Relaxed structures: Pd3In

In Pd3In, every Pd atom was replaced by Zn, Pt or Au. Each began in the structure of Pd3In, and the atoms and the lattice relaxed within its symmetry.

Pd3In (I4/mmm), relaxed in optB88-vdW (VASP):
{"group": "I4/mmm", "cell": {"a": 4.123, "c": 15.424}, "sites": [["In", "4e", 0, 0, 0.3748], ["Pd", "4c", 0, 0.5, 0], ["Pd", "4d", 0, 0.5, 0.25], ["Pd", "4e", 0, 0, 0.1259]]}

Pd3In (I4/mmm), relaxed in SOGGA (VASP):
{"group": "I4/mmm", "cell": {"a": 4.036, "c": 15.19}, "sites": [["In", "4e", 0, 0, 0.3751], ["Pd", "4c", 0, 0.5, 0], ["Pd", "4d", 0, 0.5, 0.25], ["Pd", "4e", 0, 0, 0.126]]}

Pd3In (I4/mmm), relaxed in HSEsol+SOC (our DFT code):
{"group": "I4/mmm", "cell": {"a": 4.048, "c": 15.117}, "sites": [["In", "4e", 0, 0, 0.3749], ["Pd", "4c", 0, 0.5, 0], ["Pd", "4d", 0, 0.5, 0.25], ["Pd", "4e", 0, 0, 0.1261]]}

Zn3In (I4/mmm), unstable to distortion according to a learned potential, relaxed in r2SCAN (our DFT code):
{"group": "I4/mmm", "cell": {"a": 4.089, "c": 16.387}, "sites": [["In", "4e", 0, 0, 0.3736], ["Zn", "4c", 0, 0.5, 0], ["Zn", "4d", 0, 0.5, 0.25], ["Zn", "4e", 0, 0, 0.1215]]}

Zn3In (I4/mmm), unstable to distortion according to a learned potential, relaxed in PBEsol (our DFT code):
{"group": "I4/mmm", "cell": {"a": 4.067, "c": 16.311}, "sites": [["In", "4e", 0, 0, 0.3739], ["Zn", "4c", 0, 0.5, 0], ["Zn", "4d", 0, 0.5, 0.25], ["Zn", "4e", 0, 0, 0.1221]]}

Zn3In (I4/mmm), unstable to distortion according to a learned potential, relaxed in SOGGA (VASP):
{"group": "I4/mmm", "cell": {"a": 4.044, "c": 16.218}, "sites": [["In", "4e", 0, 0, 0.3741], ["Zn", "4c", 0, 0.5, 0], ["Zn", "4d", 0, 0.5, 0.25], ["Zn", "4e", 0, 0, 0.123]]}

Zn3In (I4/mmm), unstable to distortion according to a learned potential, relaxed in r2SCAN+SOC (our DFT code):
{"group": "I4/mmm", "cell": {"a": 4.088, "c": 16.381}, "sites": [["In", "4e", 0, 0, 0.3736], ["Zn", "4c", 0, 0.5, 0], ["Zn", "4d", 0, 0.5, 0.25], ["Zn", "4e", 0, 0, 0.1213]]}

Zn3In (I4/mmm), unstable to distortion according to a learned potential, relaxed in HSEsol+SOC (our DFT code):
{"group": "I4/mmm", "cell": {"a": 4.078, "c": 16.425}, "sites": [["In", "4e", 0, 0, 0.3735], ["Zn", "4c", 0, 0.5, 0], ["Zn", "4d", 0, 0.5, 0.25], ["Zn", "4e", 0, 0, 0.1222]]}

Pt3In (I4/mmm), relaxed in r2SCAN (our DFT code):
{"group": "I4/mmm", "cell": {"a": 4.09, "c": 15.548}, "sites": [["In", "4e", 0, 0, 0.3755], ["Pt", "4c", 0, 0.5, 0], ["Pt", "4d", 0, 0.5, 0.25], ["Pt", "4e", 0, 0, 0.1251]]}

Pt3In (I4/mmm), relaxed in PBEsol (our DFT code):
{"group": "I4/mmm", "cell": {"a": 4.061, "c": 15.512}, "sites": [["In", "4e", 0, 0, 0.3755], ["Pt", "4c", 0, 0.5, 0], ["Pt", "4d", 0, 0.5, 0.25], ["Pt", "4e", 0, 0, 0.1253]]}

Pt3In (I4/mmm), relaxed in SOGGA (VASP):
{"group": "I4/mmm", "cell": {"a": 4.04, "c": 15.49}, "sites": [["In", "4e", 0, 0, 0.3755], ["Pt", "4c", 0, 0.5, 0], ["Pt", "4d", 0, 0.5, 0.25], ["Pt", "4e", 0, 0, 0.1253]]}

Pt3In (I4/mmm), relaxed in r2SCAN+SOC (our DFT code):
{"group": "I4/mmm", "cell": {"a": 4.077, "c": 15.626}, "sites": [["In", "4e", 0, 0, 0.3754], ["Pt", "4c", 0, 0.5, 0], ["Pt", "4d", 0, 0.5, 0.25], ["Pt", "4e", 0, 0, 0.1252]]}

Pt3In (I4/mmm), relaxed in HSEsol+SOC (our DFT code):
{"group": "I4/mmm", "cell": {"a": 4.049, "c": 15.372}, "sites": [["In", "4e", 0, 0, 0.3754], ["Pt", "4c", 0, 0.5, 0], ["Pt", "4d", 0, 0.5, 0.25], ["Pt", "4e", 0, 0, 0.1251]]}

Au3In (I4/mmm), relaxed in r2SCAN (our DFT code):
{"group": "I4/mmm", "cell": {"a": 4.25, "c": 16.278}, "sites": [["Au", "4c", 0, 0.5, 0], ["Au", "4d", 0, 0.5, 0.25], ["Au", "4e", 0, 0, 0.1229], ["In", "4e", 0, 0, 0.3729]]}

Au3In (I4/mmm), relaxed in PBEsol (our DFT code):
{"group": "I4/mmm", "cell": {"a": 4.207, "c": 16.18}, "sites": [["Au", "4c", 0, 0.5, 0], ["Au", "4d", 0, 0.5, 0.25], ["Au", "4e", 0, 0, 0.1229], ["In", "4e", 0, 0, 0.373]]}

Au3In (I4/mmm), relaxed in optB88-vdW (VASP):
{"group": "I4/mmm", "cell": {"a": 4.303, "c": 16.405}, "sites": [["Au", "4c", 0, 0.5, 0], ["Au", "4d", 0, 0.5, 0.25], ["Au", "4e", 0, 0, 0.1229], ["In", "4e", 0, 0, 0.3729]]}

Au3In (I4/mmm), relaxed in SOGGA (VASP):
{"group": "I4/mmm", "cell": {"a": 4.171, "c": 16.199}, "sites": [["Au", "4c", 0, 0.5, 0], ["Au", "4d", 0, 0.5, 0.25], ["Au", "4e", 0, 0, 0.123], ["In", "4e", 0, 0, 0.3731]]}

Au3In (I4/mmm), relaxed in r2SCAN+SOC (our DFT code):
{"group": "I4/mmm", "cell": {"a": 4.228, "c": 16.292}, "sites": [["Au", "4c", 0, 0.5, 0], ["Au", "4d", 0, 0.5, 0.25], ["Au", "4e", 0, 0, 0.1228], ["In", "4e", 0, 0, 0.3729]]}

Au3In (I4/mmm), relaxed in HSE06 (our DFT code):
{"group": "I4/mmm", "cell": {"a": 4.212, "c": 16.592}, "sites": [["Au", "4c", 0, 0.5, 0], ["Au", "4d", 0, 0.5, 0.25], ["Au", "4e", 0, 0, 0.1233], ["In", "4e", 0, 0, 0.3733]]}

Au3In (I4/mmm), relaxed in HSEsol+SOC (our DFT code):
{"group": "I4/mmm", "cell": {"a": 4.171, "c": 16.184}, "sites": [["Au", "4c", 0, 0.5, 0], ["Au", "4d", 0, 0.5, 0.25], ["Au", "4e", 0, 0, 0.123], ["In", "4e", 0, 0, 0.3732]]}

Zn3In (I4/mmm), held on the lattice of Pd3In, relaxed in r2SCAN (our DFT code):
{"group": "I4/mmm", "cell": {"a": 4.086, "c": 15.305}, "sites": [["In", "4e", 0, 0, 0.3737], ["Zn", "4c", 0, 0.5, 0], ["Zn", "4d", 0, 0.5, 0.25], ["Zn", "4e", 0, 0, 0.1225]]}

Zn3In (I4/mmm), held on the lattice of Pd3In, relaxed in PBEsol (our DFT code):
{"group": "I4/mmm", "cell": {"a": 4.053, "c": 15.232}, "sites": [["In", "4e", 0, 0, 0.3739], ["Zn", "4c", 0, 0.5, 0], ["Zn", "4d", 0, 0.5, 0.25], ["Zn", "4e", 0, 0, 0.1229]]}

Zn3In (I4/mmm), held on the lattice of Pd3In, relaxed in SOGGA (VASP):
{"group": "I4/mmm", "cell": {"a": 4.036, "c": 15.19}, "sites": [["In", "4e", 0, 0, 0.3739], ["Zn", "4c", 0, 0.5, 0], ["Zn", "4d", 0, 0.5, 0.25], ["Zn", "4e", 0, 0, 0.1231]]}

Zn3In (I4/mmm), held on the lattice of Pd3In, relaxed in r2SCAN+SOC (our DFT code):
{"group": "I4/mmm", "cell": {"a": 4.085, "c": 15.312}, "sites": [["In", "4e", 0, 0, 0.3737], ["Zn", "4c", 0, 0.5, 0], ["Zn", "4d", 0, 0.5, 0.25], ["Zn", "4e", 0, 0, 0.1225]]}

Zn3In (I4/mmm), held on the lattice of Pd3In, relaxed in HSEsol+SOC (our DFT code):
{"group": "I4/mmm", "cell": {"a": 4.048, "c": 15.117}, "sites": [["In", "4e", 0, 0, 0.3737], ["Zn", "4c", 0, 0.5, 0], ["Zn", "4d", 0, 0.5, 0.25], ["Zn", "4e", 0, 0, 0.1227]]}
